Relaxed structures: SnGeSi6O16

One point defect at a time was put into SnGeSi6O16: O vacancy (site 2 of 8); O vacancy (site 3 of 8); O vacancy (site 4 of 8). The perfect cell has 24 atoms. Its lattice was held, and the atoms relaxed.

A neutral O vacancy (site 2 of 8) in SnGeSi6O16 (C2), 24-atom cell, relaxed in r2SCAN:
23
Lattice="0 -7.1104 0 7.1388 0 0.0152 -3.5544 3.5552 7.0443" pbc="T T T"
Ge 0.131 -5.187 0.045
Sn 3.563 -1.591 0.056
O 5.863 -4.204 0.386
O 1.847 -0.904 0.616
O 0.354 -6.072 1.526
O 4.211 -2.544 1.597
Si 5.345 -3.668 1.839
Si 1.337 -0.18 1.986
O -0.5 -3.017 2.557
O 4.662 -4.862 2.696
O 2.667 0.453 2.698
Si 0.102 -1.722 3.344
Si 3.493 1.54 3.568
O -1.186 -1.038 4.066
O 2.45 -4.489 4.154
O 1.113 -2.263 4.483
O 4.19 0.771 4.804
Si 2.069 -3.333 5.211
Si -1.621 -0.025 5.244
O -0.354 0.947 5.5
O 3.434 -2.601 5.69
O 1.355 3.229 6.556
O -1.976 -0.744 6.67

A neutral O vacancy (site 2 of 8) in SnGeSi6O16 (C2), 24-atom cell, relaxed in PBEsol:
23
Lattice="0 -7.165 0 7.1848 0 0.0216 -3.5712 3.5825 7.1148" pbc="T T T"
Ge 0.12 -5.244 0.05
Sn 3.577 -1.613 0.055
O 5.9 -4.248 0.411
O 1.868 -0.92 0.644
O 0.359 -6.129 1.54
O 4.249 -2.552 1.601
Si 5.386 -3.68 1.862
Si 1.365 -0.172 2.013
O -0.499 -3.014 2.57
O 4.694 -4.861 2.745
O 2.697 0.483 2.719
Si 0.119 -1.725 3.373
Si 3.53 1.563 3.609
O -1.167 -1.049 4.121
O 2.471 -4.542 4.227
O 1.151 -2.287 4.492
O 4.234 0.768 4.835
Si 2.071 -3.368 5.268
Si -1.631 -0.038 5.299
O -0.357 0.936 5.574
O 3.442 -2.641 5.771
O 1.317 3.272 6.609
O -2.006 -0.763 6.725

A neutral O vacancy (site 3 of 8) in SnGeSi6O16 (C2), 24-atom cell, relaxed in r2SCAN:
23
Lattice="0 -7.1104 0 7.1388 0 0.0152 -3.5544 3.5552 7.0443" pbc="T T T"
Sn 3.618 -1.633 0.123
O 5.79 -4.093 0.3
O 2.466 -0.165 0.597
O 0.128 -6.221 1.268
O 4.113 -2.634 1.691
Si 5.287 -3.757 1.798
Si 1.459 0.18 1.82
O 4.66 -5.083 2.482
O 1.08 -1.214 2.554
O -0.63 -3.223 2.696
O 2.168 1.171 2.883
Si 0.06 -2.018 3.504
Si 3.519 1.701 3.568
O -1.082 -1.045 4.074
O 3.196 -4.026 4.359
O 4.054 0.571 4.579
O 0.913 -2.65 4.731
Si -1.773 -0.127 5.206
Si 2.182 -3.36 5.415
O -0.703 0.981 5.679
O -2.268 -1.022 6.453
O 1.718 2.667 6.504
Ge 3.338 -1.827 6.818

A neutral O vacancy (site 3 of 8) in SnGeSi6O16 (C2), 24-atom cell, relaxed in PBEsol:
23
Lattice="0 -7.165 0 7.1848 0 0.0216 -3.5712 3.5825 7.1148" pbc="T T T"
Sn 3.629 -1.676 0.127
O 5.83 -4.147 0.323
O 2.466 -0.205 0.587
O 0.147 -6.276 1.281
O 4.15 -2.658 1.708
Si 5.344 -3.772 1.826
Si 1.489 0.178 1.832
O 4.735 -5.086 2.564
O 1.108 -1.193 2.619
O -0.608 -3.207 2.698
O 2.233 1.185 2.868
Si 0.063 -2.007 3.544
Si 3.557 1.729 3.611
O -1.101 -1.043 4.105
O 3.18 -4.059 4.409
O 4.084 0.596 4.638
O 0.903 -2.655 4.785
Si -1.796 -0.136 5.257
Si 2.165 -3.391 5.474
O -0.698 0.95 5.75
O -2.301 -1.058 6.489
O 1.702 2.689 6.573
Ge 3.352 -1.869 6.897

A neutral O vacancy (site 4 of 8) in SnGeSi6O16 (C2), 24-atom cell, relaxed in r2SCAN:
23
Lattice="0 -7.1104 0 7.1388 0 0.0152 -3.5544 3.5552 7.0443" pbc="T T T"
Ge 7.071 -4.979 0.112
O 2.132 -0.284 0.363
O 5.906 -3.762 0.524
O 0.31 -5.894 1.515
O 3.831 -2.459 1.477
Si 1.423 0.044 1.761
Si 4.994 -3.488 1.854
O 4.382 -4.919 2.299
O 0.633 -1.253 2.312
O 2.431 0.539 2.936
O -1.252 -2.917 3.071
Si 0.046 -2.09 3.544
Si 3.652 1.419 3.5
O 1.145 -3.13 4.081
O 4.743 0.434 4.2
O 3.175 -4.663 4.639
O -0.342 -1.084 4.774
Si 2.158 -3.575 5.264
Si -1.418 -0.045 5.352
O 3.021 -2.286 5.742
O 1.362 2.918 6.503
O -2.164 -0.577 6.67
Sn -0.244 1.825 6.764

A neutral O vacancy (site 4 of 8) in SnGeSi6O16 (C2), 24-atom cell, relaxed in PBEsol:
23
Lattice="0 -7.165 0 7.1848 0 0.0216 -3.5712 3.5825 7.1148" pbc="T T T"
Ge 7.12 -5.044 0.122
O 2.153 -0.314 0.367
O 5.958 -3.812 0.537
O 0.337 -5.951 1.529
O 3.873 -2.495 1.484
Si 1.46 0.039 1.774
Si 5.051 -3.516 1.873
O 4.446 -4.949 2.348
O 0.665 -1.253 2.351
O 2.477 0.551 2.942
O -1.248 -2.913 3.082
Si 3.675 1.452 3.539
Si 0.044 -2.08 3.582
O 1.131 -3.125 4.151
O 4.753 0.469 4.276
O 3.161 -4.683 4.665
O -0.363 -1.063 4.805
Si 2.146 -3.603 5.326
Si -1.447 -0.039 5.411
O 3.035 -2.327 5.821
O 1.357 2.914 6.563
O -2.177 -0.599 6.734
Sn -0.244 1.808 6.843
